Relaxed structures: SnSi4

In SnSi4, every Sn atom was replaced by C or Ge. Each began in the structure of SnSi4, and the atoms and the lattice relaxed within its symmetry.

CSi4 (Cm), relaxed in PBE (VASP):
{"group": "Cm", "cell": {"a": 11.889, "b": 3.499, "c": 8.695, "beta": 119.68}, "sites": [["C", "2a", 0.4056, 0, 0.3728], ["C", "2a", 0.4917, 0.5, 0.7249], ["Si", "2a", 0.0724, 0.5, 0.8475], ["Si", "2a", 0.0964, 0.5, 0.1328], ["Si", "2a", 0.1972, 0, 0.5476], ["Si", "2a", 0.2244, 0, 0.3007], ["Si", "2a", 0.2986, 0.5, 0.961], ["Si", "2a", 0.3258, 0.5, 0.7127], ["Si", "2a", 0.4053, 0, 0.1514], ["Si", "2a", 0.4826, 0.5, 0.4986]]}

GeSi4 (Cm), held on the lattice of SnSi4, relaxed in PBE (VASP):
{"group": "Cm", "cell": {"a": 13.351, "b": 4.025, "c": 9.854, "beta": 119.38}, "sites": [["Ge", "2a", 0.1006, 0.5, 0.6522], ["Ge", "2a", 0.499, 0.5, 0.2472], ["Si", "2a", 0.1002, 0.5, 0.9059], ["Si", "2a", 0.1999, 0, 0.0516], ["Si", "2a", 0.2032, 0, 0.3016], ["Si", "2a", 0.3004, 0.5, 0.4501], ["Si", "2a", 0.3032, 0.5, 0.7], ["Si", "2a", 0.396, 0, 0.0933], ["Si", "2a", 0.4001, 0, 0.8487], ["Si", "2a", 0.4975, 0.5, 0.4994]]}
